Monoclinic WTeMo2O12 from first principles

This crystal was derived from WMoO6 (Cmm2; itself made from WO3 by substitution) by replacing 50% of the W by Te in an ordered pattern.

Method
Structure relaxed by PBEsol in the program VASP. Also run on that structure: the hybrid HSE06 (VASP). Relaxed separately: the machine-learned potential PET-OMAD-S.

Computing times, on virtual CPUs of a shared server
Method | k-points | One run
PBEsol (VASP) | 3×3×6 | 5.1 min on 1 CPU
LAK (VASP) | 3×3×6 | 5.2 min on 2 CPUs
HSE06 (VASP) | 2×2×3 | 6.8 min on 6 CPUs
PET-OMAD-S | n/a | under 1 s on 1 CPU
One run is the wall time to compute the 16-atom cell from scratch, at fixed geometry with those k-points, plus any analysis of its bands, orbitals and charges, which differs between methods.

A machine-learned potential finds that this structure, once disturbed, distorts and gains at least 19 meV per atom. Spin-orbit coupling is left out of the properties listed below, though the crystal holds Te and W.

Structure
data_WTeMo2O12
_symmetry_space_group_name_H-M 'Cm'
_symmetry_Int_Tables_number 8
_cell_length_a 10.694
_cell_length_b 10.69
_cell_length_c 3.866
_cell_angle_alpha 90
_cell_angle_beta 90.04
_cell_angle_gamma 90
loop_
_atom_site_label
_atom_site_fract_x
_atom_site_fract_y
_atom_site_fract_z
O1 0.4994 0.2538 0.4964
O2 0.2503 0 0.5224
O3 0.7463 0 0.5001
O4 0.1234 0.1223 0.002
O5 0.3749 0.1278 0.0137
O6 0.3721 0.374 0.0019
O7 0.12 0.3734 0.0017
Mo1 0.0061 0.2393 0.9425
Te1 0.7455 0 0.0009
W1 0.266 0 0.0604

Stability
At 0 K, PBEsol finds it unstable, with imaginary vibration at the zone centre (down to 95i cm⁻¹).

Properties
Property | Method and value
Band gap (eV) | PBEsol gives 0.79, HSE06 gives 2.06
Formation energy (eV/atom) | PBEsol gives −1.763
Volume per atom (Å³) | PBEsol gives 13.81, PET-OMAD-S gives 14.21

In PBEsol the gap is nearly direct; the valence edge is mainly O p; the conduction edge is mainly O p, Te s and Mo d. In GPAW, PBEsol gives a band gap of 0.94 eV.